Computed properties of Hg2GeTe4 (I-42m)

The starting structure is a calculated one from the Alexandria database (agm003464782).

How was it computed?
The geometry is from HSE06 (VASP, 500 eV cutoff) under symmetry constraints. Single-point runs followed with G0W0@r2SCAN (VASP). Values from r2SCAN (VASP) follow a separate relaxation.

Computing times, on virtual CPUs of a shared Intel Xeon server
Method | k-points | One run
HSE06 (VASP) | 3×3×3 | not given
r2SCAN (VASP) | 6×6×6 | not given
GLLB-SC (GPAW) | 6×6×6 | 88 s on 2 CPUs
MS0 (VASP) | 6×6×6 | not given
SCAN0 (VASP) | 3×3×3 | not given
G0W0@r2SCAN (VASP) | 3×3×3 | not given
evGW0@r2SCAN (VASP) | 3×3×3 | not given
One run is the wall time to compute the 7-atom cell from scratch, at fixed geometry with those k-points, plus any analysis of its bands, orbitals and charges, which differs between methods. Semilocal runs correct the energies, forces and stresses of HSE06 (VASP) for a coarse k-mesh, and a single run's time leaves them out.

The G0W0@r2SCAN gap is rough, as its basis and k-mesh aren't fully converged. Spin-orbit coupling is left out of the properties listed below, though the crystal holds Hg and Te. Optical values are for the mean permittivity over polarisations, from direct transitions, broadened by 0.1 eV or more, and lack excitons, local fields and phonons. They have a k-mesh of their own (10×10×10), which can leave them a few per cent off. For G0W0@r2SCAN they come from the transitions of r2SCAN, all moved by the difference between the direct gaps, which can jump by a few tenths of an eV where that gap changes its k-point or its bands. For HSE06 they come from its own bands, often on a coarser mesh. The onset of absorption is not the band gap. In tests on known crystals, it was typically 23% too low in PBEsol and 8% too low in r2SCAN, but 9% too high with the hybrid HSE06. The HSE06 k-mesh is coarse, which can put its gap about 0.05 eV off.

Where are the atoms?
The crystal is tetragonal (I-42m). Its primitive cell in fractional coordinates:
a, b, c = 7.434, 7.434, 7.434 Å; α, β, γ = 128.2°, 128.2°, 76.3°
Ge 0 0 0
Te 0.1414 0.6454 0
Te 0.3546 0.3546 0.496
Te 0.6454 0.1414 0
Te 0.8586 0.8586 0.504
Hg 0.25 0.75 0.5
Hg 0.75 0.25 0.5

What does the calculation predict?
Method | Band gap (eV) | Formation energy (eV/atom) | Volume per atom (Å³) | Onset of strong absorption (10 per μm), in eV
HSE06 | 1.16 | −0.181 | 35.23 | 1.97
G0W0@r2SCAN | 1.24 | n/a | n/a | 1.92
r2SCAN | 0.75 | −0.131 | 35.19 | 1.51

In HSE06 the gap is direct; the valence edge is mainly Te p; the conduction edge is mainly Te p, Te s and Hg s. The self-consistent evGW0@r2SCAN in the program VASP gives a band gap of 1.32 eV. SCAN0 typically makes a semiconductor's gap 0.7 eV too wide. The hybrid SCAN0 in the program VASP disagrees on the band gap, giving 1.72 eV. rVV10 in the program Quantum ESPRESSO disagrees on the band gap, giving 0.35 eV.

What is known of its stability?
At 0 K, the machine-learned potential PET-OMAD-S finds no imaginary vibration in a supercell of 56 atoms.